Crystal record: ScAuZn (P-62m)

ScAuZn was modelled from ScAuIn (P-62m) by replacing In by Sn, then replacing Sn by Zn.

r2SCAN: meta-GGA DFT (our DFT code), gave the structure
HSE06: hybrid DFT (our DFT code), relaxed for itself
PBEsol: plane-wave DFT (our DFT code), relaxed for itself
PET-MAD-S 1.6: machine-learned potential, relaxed for itself

Computing times, on virtual CPUs of a shared AMD EPYC server
Method | k-points | One run
r2SCAN (our DFT code) | 5×5×8 | 51 s on 1 CPU
r2SCAN (VASP) | 5×5×8 | not given
PBEsol (our DFT code) | 5×5×8 | 29 s on 1 CPU
r2SCAN+D3(BJ)+SOC (our DFT code) | 5×5×8 | 77 s on 2 CPUs
HSE06 (our DFT code) | 5×5×8 | 70 s on 6 CPUs
PET-MAD-S 1.6 | n/a | under 1 s on 1 CPU
One run is the wall time to compute the 9-atom cell from scratch, at fixed geometry with those k-points, plus any analysis of its bands, orbitals and charges, which differs between methods.

The cell's proportions changed by 22% as it relaxed. HSE06 tends to make a metal's bands too wide and its moments too large, so a GGA is often nearer to measurement. The density of states is a broadened average over interpolated bands, and can be 20% or more from the value at the Fermi level itself.

The crystal is hexagonal (P-62m). Its primitive cell in extended XYZ format, in Å:
9
Lattice="7.4226 0 0 -3.7113 6.4281 0 0 0 3.3825" pbc="T T T"
Sc 2.922 0 0
Sc 2.25 3.898 0
Sc -1.461 2.531 0
Zn 5.361 0 1.691
Zn 1.031 1.786 1.691
Zn -2.68 4.642 1.691
Au 0 0 0
Au 0 4.285 1.691
Au 3.711 2.143 1.691

Property | Method and value
Formation energy (eV/atom) | r2SCAN gives −0.681, HSE06 gives −0.658, PBEsol gives −0.646, PET-MAD-S 1.6 gives −0.700
Volume per atom (Å³) | r2SCAN gives 17.93, HSE06 gives 18.18, PBEsol gives 17.49, PET-MAD-S 1.6 gives 17.98
Bulk modulus (GPa) | PET-MAD-S 1.6 gives 100
Density of states within 0.4 eV of E_F (states/eV per atom) | r2SCAN gives 0.62, HSE06 gives 0.53, PBEsol gives 0.64

It has no band gap in r2SCAN. It has none in HSE06 either.

At 0 K, PET-MAD-S 1.6 finds no imaginary vibration in a supercell of 36 atoms.